Relaxed structures: YPt2Al

Films of YPt2Al were cut with (10-10) or (11-20) faces. Each has the bulk's composition, and bare surfaces. Indices refer to the conventional cell of the ordered crystal (P63/mmc). The in-plane lattice was held at the bulk's, and all atoms relaxed.

The (10-10) surface of YPt2Al (P63/mmc), 11.2 Å film, relaxed in r2SCAN (VASP):
24
Lattice="4.312 0 0 0 9.261 0 0 0 22.9358" pbc="T T F"
Pt 0 5.561 6.622
Pt 0 8.331 6.622
Y 0 2.315 6.657
Al 2.156 4.778 7.694
Al 2.156 9.114 7.694
Pt 0 0.778 8.942
Pt 0 3.853 8.942
Y 0 6.946 9.043
Y 2.156 2.315 10.199
Pt 2.156 5.35 10.225
Pt 2.156 8.542 10.225
Al 0 0 11.468
Al 0 4.631 11.468
Pt 2.156 0.719 12.711
Pt 2.156 3.911 12.711
Y 2.156 6.946 12.737
Y 0 2.315 13.893
Pt 0 5.408 13.994
Pt 0 8.483 13.994
Al 2.156 0.148 15.242
Al 2.156 4.483 15.242
Pt 0 0.93 16.314
Pt 0 3.7 16.314
Y 0 6.946 16.279

The (10-10) surface of YPt2Al (P63/mmc), 11.2 Å film, relaxed in PBEsol (VASP):
24
Lattice="4.3029 0 0 0 9.0908 0 0 0 22.9358" pbc="T T F"
Pt 0 5.457 6.638
Pt 0 8.179 6.638
Y 0 2.273 6.657
Al 2.151 4.696 7.707
Al 2.151 8.94 7.707
Pt 0 0.778 8.951
Pt 0 3.768 8.951
Y 0 6.818 9.049
Y 2.151 2.273 10.199
Pt 2.151 5.268 10.231
Pt 2.151 8.369 10.231
Al 0 0 11.468
Al 0 4.545 11.468
Pt 2.151 0.722 12.705
Pt 2.151 3.823 12.705
Y 2.151 6.818 12.737
Y 0 2.273 13.887
Pt 0 5.323 13.984
Pt 0 8.313 13.984
Al 2.151 0.151 15.229
Al 2.151 4.395 15.229
Pt 0 0.912 16.298
Pt 0 3.634 16.298
Y 0 6.818 16.278

The (11-20) surface of YPt2Al (P63/mmc), 10.8 Å film, relaxed in r2SCAN (VASP):
40
Lattice="9.261 0 0 0 7.4686 0 0 0 21.6046" pbc="T T F"
Y 6.946 1.194 6.518
Y 2.315 6.275 6.518
Pt 0.799 1.295 6.565
Pt 3.831 1.295 6.565
Al 0 3.734 6.647
Al 4.631 3.734 6.647
Pt 5.43 6.174 6.565
Pt 8.462 6.174 6.565
Al 0 0 8.606
Al 4.631 0 8.606
Y 2.315 2.47 8.657
Pt 5.447 2.482 8.673
Pt 8.445 2.482 8.673
Pt 0.816 4.986 8.673
Pt 3.814 4.986 8.673
Y 6.946 4.999 8.657
Pt 0.73 1.248 10.802
Pt 3.9 1.248 10.802
Y 6.946 1.191 10.802
Al 0 3.734 10.802
Al 4.631 3.734 10.802
Pt 5.361 6.221 10.802
Pt 8.531 6.221 10.802
Y 2.315 6.277 10.802
Y 2.315 2.47 12.947
Pt 5.447 2.482 12.932
Pt 8.445 2.482 12.932
Pt 0.816 4.986 12.932
Pt 3.814 4.986 12.932
Y 6.946 4.999 12.947
Al 0 0 12.999
Al 4.631 0 12.999
Pt 0.799 1.295 15.04
Pt 3.831 1.295 15.04
Al 0 3.734 14.958
Al 4.631 3.734 14.958
Pt 5.43 6.174 15.04
Pt 8.462 6.174 15.04
Y 6.946 1.194 15.086
Y 2.315 6.275 15.086

The (11-20) surface of YPt2Al (P63/mmc), 10.8 Å film, relaxed in PBEsol (VASP):
40
Lattice="9.0908 0 0 0 7.4529 0 0 0 21.6046" pbc="T T F"
Y 6.818 1.198 6.518
Y 2.273 6.255 6.518
Pt 0.8 1.285 6.571
Pt 3.746 1.285 6.571
Al 0 3.726 6.633
Al 4.545 3.726 6.633
Pt 5.345 6.168 6.571
Pt 8.291 6.168 6.571
Al 0 0 8.615
Al 4.545 0 8.615
Y 2.273 2.468 8.661
Pt 5.35 2.475 8.673
Pt 8.287 2.475 8.673
Pt 0.804 4.978 8.673
Pt 3.741 4.978 8.673
Y 6.818 4.985 8.661
Pt 0.733 1.244 10.802
Pt 3.813 1.244 10.802
Y 6.818 1.195 10.802
Al 0 3.726 10.802
Al 4.545 3.726 10.802
Pt 5.278 6.209 10.802
Pt 8.358 6.209 10.802
Y 2.273 6.258 10.802
Y 2.273 2.468 12.944
Pt 5.35 2.475 12.932
Pt 8.287 2.475 12.932
Pt 0.804 4.978 12.932
Pt 3.741 4.978 12.932
Y 6.818 4.985 12.944
Al 0 0 12.989
Al 4.545 0 12.989
Pt 0.8 1.285 15.034
Pt 3.746 1.285 15.034
Al 0 3.726 14.971
Al 4.545 3.726 14.971
Pt 5.345 6.168 15.034
Pt 8.291 6.168 15.034
Y 6.818 1.198 15.087
Y 2.273 6.255 15.087
